Relaxed structures: Co4NiSi10

A uniaxial stress strained Co4NiSi10 along [001]. Positive strain is tensile. Indices refer to the conventional cell of the ordered crystal (P-1). On the cubic axes of the simpler crystal in which Co and Ni aren't told apart, [001] is of the type <310>. The atoms and the rest of the lattice relaxed, so that the only stress is the imposed one.

Co4NiSi10 (C2/m), -1.6% uniaxial strain along [001], relaxed in PBE:
{"group": "P-1", "cell": {"a": 3.819, "b": 6.594, "c": 8.361, "alpha": 96.98, "beta": 102.86, "gamma": 106.83}, "sites": [["Co", "2i", 0.1002, 0.3995, 0.8006], ["Co", "2i", 0.2985, 0.1991, 0.398], ["Ni", "1d", 0.5, 0, 0], ["Si", "2i", 0.0493, 0.9482, 0.1523], ["Si", "2i", 0.1517, 0.8501, 0.4512], ["Si", "2i", 0.2447, 0.7447, 0.7467], ["Si", "2i", 0.3498, 0.6468, 0.051], ["Si", "2i", 0.4504, 0.5517, 0.3513]]}

Co4NiSi10 (C2/m), -0.8% uniaxial strain along [001], relaxed in PBE:
{"group": "P-1", "cell": {"a": 3.808, "b": 6.578, "c": 8.429, "alpha": 75.28, "beta": 77.12, "gamma": 73.24}, "sites": [["Co", "2i", 0.0995, 0.1991, 0.6018], ["Co", "2i", 0.2995, 0.6002, 0.8006], ["Ni", "1d", 0.5, 0, 0], ["Si", "2i", 0.1008, 0.4481, 0.3514], ["Si", "2i", 0.1015, 0.9486, 0.8474], ["Si", "2i", 0.2972, 0.3536, 0.0509], ["Si", "2i", 0.3013, 0.8496, 0.5491], ["Si", "2i", 0.4998, 0.2546, 0.7468]]}

Co4NiSi10 (C2/m), +0.8% uniaxial strain along [001], relaxed in PBE:
{"group": "P-1", "cell": {"a": 3.784, "b": 6.553, "c": 8.555, "alpha": 97.82, "beta": 102.62, "gamma": 106.66}, "sites": [["Co", "2i", 0.1006, 0.4004, 0.8006], ["Co", "2i", 0.2988, 0.199, 0.3985], ["Ni", "1d", 0.5, 0, 0], ["Si", "2i", 0.0508, 0.949, 0.1533], ["Si", "2i", 0.15, 0.849, 0.4504], ["Si", "2i", 0.2461, 0.7463, 0.7469], ["Si", "2i", 0.3487, 0.6459, 0.0509], ["Si", "2i", 0.4514, 0.5521, 0.3517]]}

Co4NiSi10 (C2/m), +1.6% uniaxial strain along [001], relaxed in PBE:
{"group": "P-1", "cell": {"a": 3.771, "b": 6.543, "c": 8.613, "alpha": 98.19, "beta": 102.34, "gamma": 106.63}, "sites": [["Co", "2i", 0.1008, 0.4007, 0.8006], ["Co", "2i", 0.2989, 0.199, 0.3986], ["Ni", "1d", 0.5, 0, 0], ["Si", "2i", 0.0505, 0.949, 0.1536], ["Si", "2i", 0.1504, 0.8489, 0.4502], ["Si", "2i", 0.2457, 0.7466, 0.7469], ["Si", "2i", 0.349, 0.6458, 0.0508], ["Si", "2i", 0.451, 0.552, 0.3518]]}

Co4NiSi10 (C2/m), +1.6% uniaxial strain along [001], relaxed in r2SCAN:
{"group": "P-1", "cell": {"a": 3.741, "b": 6.486, "c": 8.537, "alpha": 98.14, "beta": 102.32, "gamma": 106.66}, "sites": [["Co", "2i", 0.1007, 0.4005, 0.8007], ["Co", "2i", 0.2989, 0.1991, 0.3987], ["Ni", "1d", 0.5, 0, 0], ["Si", "2i", 0.0504, 0.9493, 0.1535], ["Si", "2i", 0.1505, 0.8487, 0.4503], ["Si", "2i", 0.2457, 0.7468, 0.7468], ["Si", "2i", 0.3491, 0.6457, 0.0509], ["Si", "2i", 0.4508, 0.5522, 0.3517]]}

Co4NiSi10 (C2/m), +1.6% uniaxial strain along [001], other dimensions held, relaxed in PBE:
{"group": "P-1", "cell": {"a": 3.799, "b": 6.571, "c": 8.608, "alpha": 97.77, "beta": 102.35, "gamma": 106.78}, "sites": [["Co", "2i", 0.1007, 0.4005, 0.8006], ["Co", "2i", 0.2988, 0.199, 0.3986], ["Ni", "1d", 0.5, 0, 0], ["Si", "2i", 0.0504, 0.9495, 0.1536], ["Si", "2i", 0.1506, 0.8484, 0.4503], ["Si", "2i", 0.2455, 0.7469, 0.7468], ["Si", "2i", 0.3491, 0.6453, 0.0508], ["Si", "2i", 0.4509, 0.5525, 0.3518]]}
